Relaxed structures: Ga2S3

In Ga2S3, a fraction x of the S atoms was replaced by Se. Every composition used one cell of 10 atoms with 6 of these sites, and the atoms and the lattice relaxed.

Ga2S3 (Cmc21), relaxed in r2SCAN+D3(BJ) (our DFT code):
{"group": "Cmc2_1", "cell": {"a": 3.629, "b": 18.567, "c": 5.923}, "sites": [["Ga", "4a", 0, 0.1191, 0.0002], ["Ga", "4a", 0, 0.3313, 0.945], ["S", "4a", 0, 0.1082, 0.626], ["S", "4a", 0, 0.2259, 0.1999], ["S", "4a", 0, 0.4326, 0.6653]]}

Ga2S3 (Cmc21), relaxed in LDA (GPAW):
{"group": "Cmc2_1", "cell": {"a": 3.615, "b": 18.131, "c": 5.886}, "sites": [["Ga", "4a", 0, 0.1174, 0.9996], ["Ga", "4a", 0, 0.3325, 0.9431], ["S", "4a", 0, 0.1043, 0.6218], ["S", "4a", 0, 0.2266, 0.203], ["S", "4a", 0, 0.4363, 0.669]]}

Ga2S3 (Cmc21), relaxed in vdW-DF3-opt1 (Quantum ESPRESSO):
{"group": "Cmc2_1", "cell": {"a": 3.642, "b": 18.363, "c": 5.936}, "sites": [["Ga", "4a", 0, 0.118, 0.9993], ["Ga", "4a", 0, 0.3325, 0.9456], ["S", "4a", 0, 0.1048, 0.624], ["S", "4a", 0, 0.2262, 0.2012], ["S", "4a", 0, 0.4352, 0.6664]]}

Ga2S3 (Cmc21), relaxed in r2SCAN+D3(BJ)-ATM (our DFT code):
{"group": "Cmc2_1", "cell": {"a": 3.632, "b": 18.677, "c": 5.93}, "sites": [["Ga", "4a", 0, 0.1197, 0.0003], ["Ga", "4a", 0, 0.331, 0.945], ["S", "4a", 0, 0.109, 0.6261], ["S", "4a", 0, 0.2259, 0.2], ["S", "4a", 0, 0.4317, 0.6651]]}

Ga2S3 (Cmc21), relaxed in HSE06+D3(BJ) (our DFT code):
{"group": "Cmc2_1", "cell": {"a": 3.612, "b": 18.155, "c": 5.88}, "sites": [["Ga", "4a", 0, 0.1172, 0.9998], ["Ga", "4a", 0, 0.3322, 0.9445], ["S", "4a", 0, 0.1061, 0.6242], ["S", "4a", 0, 0.2261, 0.201], ["S", "4a", 0, 0.4352, 0.667]]}

Ga4SeS5 (Cm), relaxed in rVV10 (our DFT code):
{"group": "Cm", "cell": {"a": 18.764, "b": 3.748, "c": 6.113, "beta": 90.99}, "sites": [["Ga", "2a", 0.1188, 0, 0.9946], ["Ga", "2a", 0.1668, 0.5, 0.5458], ["Ga", "2a", 0.329, 0, 0.0585], ["Ga", "2a", 0.3814, 0.5, 0.5008], ["S", "2a", 0.0675, 0.5, 0.8265], ["S", "2a", 0.1054, 0, 0.3651], ["S", "2a", 0.2251, 0, 0.7997], ["S", "2a", 0.2725, 0.5, 0.3037], ["S", "2a", 0.433, 0, 0.3444], ["Se", "2a", 0.4003, 0.5, 0.888]]}

Ga4SeS5 (Cm), relaxed in vdW-DF3-opt1 (Quantum ESPRESSO):
{"group": "Cm", "cell": {"a": 18.486, "b": 3.677, "c": 6.012, "beta": 91.73}, "sites": [["Ga", "2a", 0.1198, 0, 0.9902], ["Ga", "2a", 0.1668, 0.5, 0.5466], ["Ga", "2a", 0.3295, 0, 0.0651], ["Ga", "2a", 0.3803, 0.5, 0.5055], ["S", "2a", 0.0672, 0.5, 0.8195], ["S", "2a", 0.1053, 0, 0.3613], ["S", "2a", 0.226, 0, 0.7953], ["S", "2a", 0.2716, 0.5, 0.3005], ["S", "2a", 0.433, 0, 0.3492], ["Se", "2a", 0.4005, 0.5, 0.8937]]}

Ga4SeS5 (Cm), relaxed in HSE06+D3(BJ) (our DFT code):
{"group": "Cm", "cell": {"a": 18.257, "b": 3.646, "c": 5.951, "beta": 91.32}, "sites": [["Ga", "2a", 0.1189, 0, 0.9929], ["Ga", "2a", 0.1671, 0.5, 0.5499], ["Ga", "2a", 0.3293, 0, 0.0639], ["Ga", "2a", 0.381, 0.5, 0.5017], ["S", "2a", 0.0672, 0.5, 0.8229], ["S", "2a", 0.1064, 0, 0.3648], ["S", "2a", 0.2259, 0, 0.7963], ["S", "2a", 0.2717, 0.5, 0.3002], ["S", "2a", 0.4331, 0, 0.3447], ["Se", "2a", 0.3994, 0.5, 0.8896]]}

Ga2Se2S (Cm), relaxed in r2SCAN+D3(BJ) (our DFT code):
{"group": "Cm", "cell": {"a": 19.21, "b": 3.753, "c": 6.153, "beta": 91.36}, "sites": [["Ga", "2a", 0.1253, 0, 0.9951], ["Ga", "2a", 0.1684, 0.5, 0.5615], ["Ga", "2a", 0.33, 0, 0.0537], ["Ga", "2a", 0.3817, 0.5, 0.4969], ["S", "2a", 0.2265, 0, 0.8002], ["S", "2a", 0.4291, 0, 0.3418], ["Se", "2a", 0.0666, 0.5, 0.8308], ["Se", "2a", 0.1053, 0, 0.3706], ["Se", "2a", 0.2716, 0.5, 0.2965], ["Se", "2a", 0.3956, 0.5, 0.8799]]}

Ga2Se2S (Cm), relaxed in rVV10 (our DFT code):
{"group": "Cm", "cell": {"a": 19.27, "b": 3.847, "c": 6.286, "beta": 90.23}, "sites": [["Ga", "2a", 0.1228, 0, 0.0007], ["Ga", "2a", 0.1667, 0.5, 0.5598], ["Ga", "2a", 0.3297, 0, 0.0443], ["Ga", "2a", 0.3852, 0.5, 0.4925], ["S", "2a", 0.2258, 0, 0.8034], ["S", "2a", 0.433, 0, 0.3359], ["Se", "2a", 0.0635, 0.5, 0.8376], ["Se", "2a", 0.1016, 0, 0.3774], ["Se", "2a", 0.2728, 0.5, 0.2991], ["Se", "2a", 0.3989, 0.5, 0.8764]]}

Ga2Se2S (Cm), relaxed in LDA (GPAW):
{"group": "Cm", "cell": {"a": 18.728, "b": 3.728, "c": 6.098, "beta": 91.79}, "sites": [["Ga", "2a", 0.1229, 0, 0.9955], ["Ga", "2a", 0.168, 0.5, 0.5639], ["Ga", "2a", 0.3316, 0, 0.056], ["Ga", "2a", 0.3833, 0.5, 0.498], ["S", "2a", 0.2268, 0, 0.7979], ["S", "2a", 0.4328, 0, 0.3391], ["Se", "2a", 0.0624, 0.5, 0.8257], ["Se", "2a", 0.102, 0, 0.3738], ["Se", "2a", 0.2708, 0.5, 0.2926], ["Se", "2a", 0.3994, 0.5, 0.8844]]}

Ga2Se2S (Cm), relaxed in vdW-DF3-opt1 (Quantum ESPRESSO):
{"group": "Cm", "cell": {"a": 19.006, "b": 3.767, "c": 6.169, "beta": 91.2}, "sites": [["Ga", "2a", 0.1242, 0, 0.9981], ["Ga", "2a", 0.1673, 0.5, 0.5628], ["Ga", "2a", 0.3311, 0, 0.0519], ["Ga", "2a", 0.3829, 0.5, 0.4955], ["S", "2a", 0.2266, 0, 0.7994], ["S", "2a", 0.4318, 0, 0.338], ["Se", "2a", 0.0638, 0.5, 0.8323], ["Se", "2a", 0.1021, 0, 0.3745], ["Se", "2a", 0.2712, 0.5, 0.2944], ["Se", "2a", 0.3989, 0.5, 0.88]]}

Ga2Se2S (Cm), relaxed in r2SCAN+D3(BJ)-ATM (our DFT code):
{"group": "Cm", "cell": {"a": 19.317, "b": 3.756, "c": 6.16, "beta": 91.28}, "sites": [["Ga", "2a", 0.1189, 0, 0.5035], ["Ga", "2a", 0.1703, 0.5, 0.9467], ["Ga", "2a", 0.3313, 0, 0.4383], ["Ga", "2a", 0.3742, 0.5, 0.0045], ["S", "2a", 0.0718, 0.5, 0.6585], ["S", "2a", 0.2735, 0.5, 0.1996], ["Se", "2a", 0.1051, 0, 0.1208], ["Se", "2a", 0.2284, 0, 0.7035], ["Se", "2a", 0.394, 0.5, 0.6291], ["Se", "2a", 0.4326, 0, 0.1685]]}

Ga2Se2S (Cm), relaxed in HSE06+D3(BJ) (our DFT code):
{"group": "Cm", "cell": {"a": 18.712, "b": 3.73, "c": 6.097, "beta": 91.01}, "sites": [["Ga", "2a", 0.1162, 0, 0.5065], ["Ga", "2a", 0.1689, 0.5, 0.9482], ["Ga", "2a", 0.3326, 0, 0.4353], ["Ga", "2a", 0.3764, 0.5, 0.0007], ["S", "2a", 0.0679, 0.5, 0.6647], ["S", "2a", 0.2733, 0.5, 0.2006], ["Se", "2a", 0.1019, 0, 0.122], ["Se", "2a", 0.2288, 0, 0.7056], ["Se", "2a", 0.3975, 0.5, 0.6235], ["Se", "2a", 0.4365, 0, 0.1658]]}

Ga4Se5S (Cm), relaxed in r2SCAN+D3(BJ) (our DFT code):
{"group": "Cm", "cell": {"a": 19.341, "b": 3.799, "c": 6.187, "beta": 90.16}, "sites": [["Ga", "2a", 0.12, 0, 0.5078], ["Ga", "2a", 0.1724, 0.5, 0.9545], ["Ga", "2a", 0.3313, 0, 0.4355], ["Ga", "2a", 0.3746, 0.5, 0.9971], ["S", "2a", 0.2741, 0.5, 0.1966], ["Se", "2a", 0.0653, 0.5, 0.672], ["Se", "2a", 0.108, 0, 0.1284], ["Se", "2a", 0.229, 0, 0.7017], ["Se", "2a", 0.3934, 0.5, 0.6206], ["Se", "2a", 0.4318, 0, 0.1587]]}

Ga4Se5S (Cm), relaxed in rVV10 (our DFT code):
{"group": "Cm", "cell": {"a": 19.363, "b": 3.909, "c": 6.323, "beta": 90.63}, "sites": [["Ga", "2a", 0.1231, 0, 0.9941], ["Ga", "2a", 0.1667, 0.5, 0.4399], ["Ga", "2a", 0.3275, 0, 0.9619], ["Ga", "2a", 0.3833, 0.5, 0.5087], ["S", "2a", 0.2255, 0, 0.1932], ["Se", "2a", 0.0653, 0.5, 0.1554], ["Se", "2a", 0.1024, 0, 0.6169], ["Se", "2a", 0.272, 0.5, 0.698], ["Se", "2a", 0.3957, 0.5, 0.1287], ["Se", "2a", 0.4385, 0, 0.6762]]}

Ga4Se5S (Cm), relaxed in vdW-DF3-opt1 (Quantum ESPRESSO):
{"group": "Cm", "cell": {"a": 19.099, "b": 3.818, "c": 6.204, "beta": 90.07}, "sites": [["Ga", "2a", 0.1185, 0, 0.5086], ["Ga", "2a", 0.1712, 0.5, 0.9555], ["Ga", "2a", 0.3324, 0, 0.4344], ["Ga", "2a", 0.376, 0.5, 0.995], ["S", "2a", 0.274, 0.5, 0.1975], ["Se", "2a", 0.0622, 0.5, 0.6754], ["Se", "2a", 0.1046, 0, 0.1277], ["Se", "2a", 0.2294, 0, 0.7037], ["Se", "2a", 0.3968, 0.5, 0.6172], ["Se", "2a", 0.4349, 0, 0.158]]}

Ga4Se5S (Cm), relaxed in HSE06+D3(BJ) (our DFT code):
{"group": "Cm", "cell": {"a": 18.821, "b": 3.773, "c": 6.13, "beta": 90.23}, "sites": [["Ga", "2a", 0.1181, 0, 0.5082], ["Ga", "2a", 0.171, 0.5, 0.9538], ["Ga", "2a", 0.3322, 0, 0.4335], ["Ga", "2a", 0.3766, 0.5, 0.996], ["S", "2a", 0.274, 0.5, 0.1983], ["Se", "2a", 0.0621, 0.5, 0.6747], ["Se", "2a", 0.1052, 0, 0.1272], ["Se", "2a", 0.2295, 0, 0.704], ["Se", "2a", 0.3961, 0.5, 0.6179], ["Se", "2a", 0.4353, 0, 0.1594]]}

Ga2Se3 (Cmc21), relaxed in r2SCAN+D3(BJ) (our DFT code):
{"group": "Cmc2_1", "cell": {"a": 3.806, "b": 19.584, "c": 6.235}, "sites": [["Ga", "4a", 0, 0.1211, 0.0014], ["Ga", "4a", 0, 0.3327, 0.9424], ["Se", "4a", 0, 0.1057, 0.6257], ["Se", "4a", 0, 0.2271, 0.2029], ["Se", "4a", 0, 0.4342, 0.6641]]}

Ga2Se3 (Cmc21), relaxed in rVV10 (our DFT code):
{"group": "Cmc2_1", "cell": {"a": 3.911, "b": 19.633, "c": 6.372}, "sites": [["Ga", "4a", 0, 0.1182, 0.0004], ["Ga", "4a", 0, 0.3339, 0.9463], ["Se", "4a", 0, 0.1018, 0.6242], ["Se", "4a", 0, 0.2264, 0.2009], ["Se", "4a", 0, 0.4378, 0.6647]]}

Ga2Se3 (Cmc21), relaxed in vdW-DF3-opt1 (Quantum ESPRESSO):
{"group": "Cmc2_1", "cell": {"a": 3.825, "b": 19.363, "c": 6.252}, "sites": [["Ga", "4a", 0, 0.1199, 0.0006], ["Ga", "4a", 0, 0.3339, 0.9427], ["Se", "4a", 0, 0.1023, 0.6236], ["Se", "4a", 0, 0.2276, 0.2043], ["Se", "4a", 0, 0.4371, 0.6653]]}

Ga2Se3 (Cmc21), relaxed in r2SCAN+D3(BJ)-ATM (our DFT code):
{"group": "Cmc2_1", "cell": {"a": 3.81, "b": 19.695, "c": 6.243}, "sites": [["Ga", "4a", 0, 0.1217, 0.0015], ["Ga", "4a", 0, 0.3324, 0.9424], ["Se", "4a", 0, 0.1064, 0.6258], ["Se", "4a", 0, 0.2271, 0.2028], ["Se", "4a", 0, 0.4334, 0.664]]}

Ga2Se3 (Cmc21), relaxed in HSE06+D3(BJ) (our DFT code):
{"group": "Cmc2_1", "cell": {"a": 3.781, "b": 19.048, "c": 6.176}, "sites": [["Ga", "4a", 0, 0.1193, 0.0009], ["Ga", "4a", 0, 0.3339, 0.9419], ["Se", "4a", 0, 0.1029, 0.6236], ["Se", "4a", 0, 0.2276, 0.2045], ["Se", "4a", 0, 0.4375, 0.6656]]}

Ga2Se3 (Cmc21), relaxed in LDA (CP2K):
{"group": "Cmc2_1", "cell": {"a": 3.786, "b": 19.215, "c": 6.192}, "sites": [["Ga", "4a", 0, 0.1201, 0.4995], ["Ga", "4a", 0, 0.3335, 0.5578], ["Se", "4a", 0, 0.1027, 0.8771], ["Se", "4a", 0, 0.2274, 0.2949], ["Se", "4a", 0, 0.4368, 0.8343]]}
